Relaxed structures: BaAuIn2Ge

In BaAuIn2Ge, a fraction x of the Ge atoms was replaced by Si. Every composition used one cell of 15 atoms with 3 of these sites, and the atoms and the lattice relaxed.

BaAuIn2Ge (Fmm2), relaxed in r2SCAN (VASP):
{"group": "Fmm2", "cell": {"a": 6.648, "b": 6.653, "c": 11.74}, "sites": [["Au", "4a", 0, 0, 0.6203], ["Ba", "4a", 0, 0, 0.9993], ["Ge", "4a", 0, 0, 0.4011], ["In", "8b", 0.25, 0.25, 0.252]]}

BaAuIn2Ge (Fmm2), relaxed in PBEsol (GPAW):
{"group": "Fmm2", "cell": {"a": 6.596, "b": 6.6, "c": 11.564}, "sites": [["Au", "4a", 0, 0, 0.6213], ["Ba", "4a", 0, 0, 0.9979], ["Ge", "4a", 0, 0, 0.4012], ["In", "8b", 0.25, 0.25, 0.2522]]}

Ba3Au3In6SiGe2 (Fmm2), relaxed in PBEsol (GPAW):
{"group": "Fmm2", "cell": {"a": 6.581, "b": 19.743, "c": 11.511}, "sites": [["Au", "4a", 0, 0, 0.3856], ["Au", "8c", 0, 0.166, 0.8779], ["Ba", "4a", 0, 0, 0.002], ["Ba", "8c", 0, 0.1665, 0.5019], ["Ge", "8c", 0, 0.1663, 0.0988], ["In", "8b", 0.25, 0.25, 0.2477], ["In", "16e", 0.2491, 0.0818, 0.7467], ["Si", "4a", 0, 0, 0.5986]]}

Ba3Au3In6Si2Ge (Fmm2), relaxed in PBEsol (GPAW):
{"group": "Fmm2", "cell": {"a": 6.563, "b": 19.687, "c": 11.467}, "sites": [["Au", "4a", 0, 0, 0.2896], ["Au", "8c", 0, 0.1672, 0.7818], ["Ba", "4a", 0, 0, 0.6652], ["Ba", "8c", 0, 0.1668, 0.1649], ["Ge", "4a", 0, 0, 0.0679], ["In", "8b", 0.25, 0.25, 0.4209], ["In", "16e", 0.249, 0.085, 0.4201], ["Si", "8c", 0, 0.1671, 0.5681]]}

BaAuIn2Si (Fmm2), relaxed in r2SCAN (VASP):
{"group": "Fmm2", "cell": {"a": 6.604, "b": 6.608, "c": 11.575}, "sites": [["Au", "4a", 0, 0, 0.6144], ["Ba", "4a", 0, 0, 0.0001], ["In", "8b", 0.25, 0.25, 0.2543], ["Si", "4a", 0, 0, 0.4017]]}

BaAuIn2Si (Fmm2), relaxed in PBEsol (GPAW):
{"group": "Fmm2", "cell": {"a": 6.542, "b": 6.545, "c": 11.425}, "sites": [["Au", "4a", 0, 0, 0.3841], ["Ba", "4a", 0, 0, 0.0014], ["In", "8b", 0.25, 0.25, 0.2456], ["Si", "4a", 0, 0, 0.5985]]}
